Relaxed structures: K2Li3I5

Shear strain was applied to K2Li3I5 between [001] and [010]. The strain is the decrease of the right angle between them, in hundredths of a radian. Indices refer to the conventional cell of the ordered crystal (C2/m). Only the atoms relaxed in the strained cells.

K2Li3I5 (C2/m), relaxed in r2SCAN+D3(BJ) (our DFT code):
{"group": "C2/m", "cell": {"a": 15.36, "b": 4.521, "c": 10.945, "beta": 117.74}, "sites": [["I", "2d", 0, 0.5, 0.5], ["I", "4i", 0.1072, 0.5, 0.9346], ["I", "4i", 0.1623, 0, 0.3021], ["K", "4i", 0.1766, 0, 0.7421], ["Li", "2a", 0, 0, 0], ["Li", "4i", 0.0657, 0.5, 0.3062]]}

K2Li3I5 (C2/m), relaxed in LDA (SIESTA):
{"group": "C2/m", "cell": {"a": 15.092, "b": 4.428, "c": 10.811, "beta": 119.95}, "sites": [["I", "2d", 0, 0.5, 0.5], ["I", "4i", 0.1039, 0.5, 0.9338], ["I", "4i", 0.1733, 0, 0.3042], ["K", "4i", 0.1724, 0, 0.749], ["Li", "2a", 0, 0, 0], ["Li", "4i", 0.0778, 0.5, 0.3203]]}

K2Li3I5 (C2/m), +1.8% shear strain between [001] and [010], relaxed in HSE06 (our DFT code):
{"group": "P-1", "cell": {"a": 4.576, "b": 8.131, "c": 10.459, "alpha": 101.28, "beta": 101.88, "gamma": 105.87}, "sites": [["I", "1g", 0, 0.5, 0.5], ["I", "2i", 0.1362, 0.9818, 0.295], ["I", "2i", 0.3258, 0.7225, 0.9323], ["K", "2i", 0.4345, 0.6132, 0.2563], ["Li", "1a", 0, 0, 0], ["Li", "2i", 0.2634, 0.8221, 0.6958]]}

K2Li3I5 (C2/m), +1.8% shear strain between [001] and [010], relaxed in PBEsol (our DFT code):
{"group": "P-1", "cell": {"a": 4.51, "b": 7.985, "c": 10.192, "alpha": 100.77, "beta": 102.03, "gamma": 105.92}, "sites": [["I", "1g", 0, 0.5, 0.5], ["I", "2i", 0.1348, 0.9755, 0.2994], ["I", "2i", 0.3283, 0.7234, 0.935], ["K", "2i", 0.4325, 0.6087, 0.2564], ["Li", "1a", 0, 0, 0], ["Li", "2i", 0.265, 0.8266, 0.6934]]}

K2Li3I5 (C2/m), +1.8% shear strain between [001] and [010], relaxed in r2SCAN (our DFT code):
{"group": "P-1", "cell": {"a": 4.571, "b": 8.088, "c": 10.396, "alpha": 100.81, "beta": 101.94, "gamma": 105.93}, "sites": [["I", "1g", 0, 0.5, 0.5], ["I", "2i", 0.1364, 0.9785, 0.2989], ["I", "2i", 0.325, 0.7205, 0.933], ["K", "2i", 0.4344, 0.6119, 0.2567], ["Li", "1a", 0, 0, 0], ["Li", "2i", 0.2634, 0.8239, 0.694]]}

K2Li3I5 (C2/m), +1.8% shear strain between [001] and [010], relaxed in r2SCAN+D3(BJ) (our DFT code):
{"group": "P-1", "cell": {"a": 4.521, "b": 7.987, "c": 10.247, "alpha": 100.7, "beta": 101.99, "gamma": 105.96}, "sites": [["I", "1g", 0, 0.5, 0.5], ["I", "2i", 0.1377, 0.9777, 0.3023], ["I", "2i", 0.3257, 0.7201, 0.9347], ["K", "2i", 0.4353, 0.6115, 0.2581], ["Li", "1a", 0, 0, 0], ["Li", "2i", 0.264, 0.825, 0.6939]]}

K2Li3I5 (C2/m), +1.8% shear strain between [001] and [010], relaxed in LDA (SIESTA):
{"group": "P-1", "cell": {"a": 4.43, "b": 7.842, "c": 9.843, "alpha": 98.81, "beta": 102.24, "gamma": 105.91}, "sites": [["I", "1g", 0, 0.5, 0.5], ["I", "2i", 0.1277, 0.9571, 0.304], ["I", "2i", 0.329, 0.7261, 0.9336], ["K", "2i", 0.4234, 0.5956, 0.2509], ["Li", "1a", 0, 0, 0], ["Li", "2i", 0.2635, 0.8356, 0.6792]]}

K2Li3I5 (C2/m), +3.6% shear strain between [001] and [010], relaxed in HSE06 (our DFT code):
{"group": "P-1", "cell": {"a": 4.577, "b": 8.113, "c": 10.43, "alpha": 101.65, "beta": 101.16, "gamma": 105.43}, "sites": [["I", "1g", 0, 0.5, 0.5], ["I", "2i", 0.1341, 0.9821, 0.2951], ["I", "2i", 0.3242, 0.7224, 0.9323], ["K", "2i", 0.4347, 0.6136, 0.2564], ["Li", "1a", 0, 0, 0], ["Li", "2i", 0.2676, 0.8219, 0.6958]]}

K2Li3I5 (C2/m), +3.6% shear strain between [001] and [010], relaxed in PBEsol (our DFT code):
{"group": "P-1", "cell": {"a": 4.51, "b": 7.967, "c": 10.164, "alpha": 101.13, "beta": 101.3, "gamma": 105.48}, "sites": [["I", "1g", 0, 0.5, 0.5], ["I", "2i", 0.1323, 0.9758, 0.2995], ["I", "2i", 0.3275, 0.7233, 0.935], ["K", "2i", 0.4329, 0.6093, 0.2566], ["Li", "1a", 0, 0, 0], ["Li", "2i", 0.2699, 0.8263, 0.6934]]}

K2Li3I5 (C2/m), +3.6% shear strain between [001] and [010], relaxed in r2SCAN (our DFT code):
{"group": "P-1", "cell": {"a": 4.571, "b": 8.07, "c": 10.367, "alpha": 101.17, "beta": 101.22, "gamma": 105.49}, "sites": [["I", "1g", 0, 0.5, 0.5], ["I", "2i", 0.1344, 0.9788, 0.299], ["I", "2i", 0.3233, 0.7204, 0.933], ["K", "2i", 0.4348, 0.6124, 0.2568], ["Li", "1a", 0, 0, 0], ["Li", "2i", 0.2677, 0.8236, 0.694]]}

K2Li3I5 (C2/m), +3.6% shear strain between [001] and [010], relaxed in r2SCAN+D3(BJ) (our DFT code):
{"group": "P-1", "cell": {"a": 4.522, "b": 7.969, "c": 10.219, "alpha": 101.06, "beta": 101.27, "gamma": 105.52}, "sites": [["I", "1g", 0, 0.5, 0.5], ["I", "2i", 0.1356, 0.978, 0.3023], ["I", "2i", 0.324, 0.72, 0.9347], ["K", "2i", 0.4361, 0.612, 0.2583], ["Li", "1a", 0, 0, 0], ["Li", "2i", 0.2684, 0.8247, 0.6939]]}

K2Li3I5 (C2/m), +3.6% shear strain between [001] and [010], relaxed in LDA (SIESTA):
{"group": "P-1", "cell": {"a": 4.43, "b": 7.823, "c": 9.815, "alpha": 99.18, "beta": 101.51, "gamma": 105.44}, "sites": [["I", "1g", 0, 0.5, 0.5], ["I", "2i", 0.1251, 0.9576, 0.304], ["I", "2i", 0.328, 0.7259, 0.9337], ["K", "2i", 0.4241, 0.5963, 0.2511], ["Li", "1a", 0, 0, 0], ["Li", "2i", 0.2693, 0.8352, 0.6793]]}

K2Li3I5 (C2/m), +5.4% shear strain between [001] and [010], relaxed in HSE06 (our DFT code):
{"group": "P-1", "cell": {"a": 4.577, "b": 8.095, "c": 10.402, "alpha": 102.01, "beta": 100.44, "gamma": 104.99}, "sites": [["I", "1g", 0, 0.5, 0.5], ["I", "2i", 0.1322, 0.9825, 0.2953], ["I", "2i", 0.3227, 0.7223, 0.9323], ["K", "2i", 0.4351, 0.6144, 0.2566], ["Li", "1a", 0, 0, 0], ["Li", "2i", 0.2718, 0.8215, 0.6957]]}

K2Li3I5 (C2/m), +5.4% shear strain between [001] and [010], relaxed in PBEsol (our DFT code):
{"group": "P-1", "cell": {"a": 4.511, "b": 7.949, "c": 10.136, "alpha": 101.5, "beta": 100.58, "gamma": 105.03}, "sites": [["I", "1g", 0, 0.5, 0.5], ["I", "2i", 0.13, 0.9764, 0.2997], ["I", "2i", 0.3267, 0.7232, 0.935], ["K", "2i", 0.4337, 0.6103, 0.2569], ["Li", "1a", 0, 0, 0], ["Li", "2i", 0.2747, 0.8258, 0.6935]]}

K2Li3I5 (C2/m), +5.4% shear strain between [001] and [010], relaxed in r2SCAN (our DFT code):
{"group": "P-1", "cell": {"a": 4.572, "b": 8.052, "c": 10.338, "alpha": 101.54, "beta": 100.5, "gamma": 105.05}, "sites": [["I", "1g", 0, 0.5, 0.5], ["I", "2i", 0.1324, 0.9793, 0.2992], ["I", "2i", 0.3217, 0.7202, 0.933], ["K", "2i", 0.4355, 0.6132, 0.2571], ["Li", "1a", 0, 0, 0], ["Li", "2i", 0.2719, 0.8232, 0.694]]}

K2Li3I5 (C2/m), +5.4% shear strain between [001] and [010], relaxed in r2SCAN+D3(BJ) (our DFT code):
{"group": "P-1", "cell": {"a": 4.523, "b": 7.951, "c": 10.191, "alpha": 101.43, "beta": 100.54, "gamma": 105.07}, "sites": [["I", "1g", 0, 0.5, 0.5], ["I", "2i", 0.1336, 0.9785, 0.3025], ["I", "2i", 0.3223, 0.7198, 0.9347], ["K", "2i", 0.4372, 0.613, 0.2586], ["Li", "1a", 0, 0, 0], ["Li", "2i", 0.2727, 0.8242, 0.6939]]}

K2Li3I5 (C2/m), +5.4% shear strain between [001] and [010], relaxed in LDA (SIESTA):
{"group": "P-1", "cell": {"a": 4.431, "b": 7.805, "c": 9.787, "alpha": 99.55, "beta": 100.77, "gamma": 104.98}, "sites": [["I", "1g", 0, 0.5, 0.5], ["I", "2i", 0.1226, 0.9586, 0.3041], ["I", "2i", 0.3274, 0.7256, 0.9337], ["K", "2i", 0.4255, 0.5977, 0.2515], ["Li", "1a", 0, 0, 0], ["Li", "2i", 0.2751, 0.8344, 0.6797]]}
